Relaxed structures: TiNbCu3

Shear strain was applied to TiNbCu3 between [110] and [001]. The strain is the decrease of the right angle between them, in hundredths of a radian. Only the atoms relaxed in the strained cells.

TiNbCu3 (I4mm), +0.75% shear strain between [110] and [001], spin-polarized, relaxed in PBEsol (VASP):
{"group": "Cm", "cell": {"a": 4.348, "b": 4.348, "c": 7.526, "beta": 106.36}, "sites": [["Cu", "2a", 0.0116, 0, 0.0223], ["Cu", "2a", 0.2028, 0, 0.4057], ["Cu", "2a", 0.2871, 0.5, 0.5746], ["Nb", "2a", 0.3943, 0, 0.7895], ["Ti", "2a", 0.1041, 0.5, 0.208]]}

TiNbCu3 (I4mm), +1.5% shear strain between [110] and [001], spin-polarized, relaxed in PBEsol (VASP):
{"group": "Cm", "cell": {"a": 4.348, "b": 4.348, "c": 7.51, "beta": 105.97}, "sites": [["Cu", "2a", 0.012, 0, 0.0223], ["Cu", "2a", 0.2028, 0, 0.4057], ["Cu", "2a", 0.2869, 0.5, 0.5746], ["Nb", "2a", 0.3939, 0, 0.7895], ["Ti", "2a", 0.1043, 0.5, 0.2079]]}

TiNbCu3 (I4mm), +2.25% shear strain between [110] and [001], spin-polarized, relaxed in PBEsol (VASP):
{"group": "Cm", "cell": {"a": 4.348, "b": 4.348, "c": 7.495, "beta": 105.57}, "sites": [["Cu", "2a", 0.0125, 0, 0.0223], ["Cu", "2a", 0.2028, 0, 0.4058], ["Cu", "2a", 0.2867, 0.5, 0.5746], ["Nb", "2a", 0.3935, 0, 0.7895], ["Ti", "2a", 0.1044, 0.5, 0.2079]]}
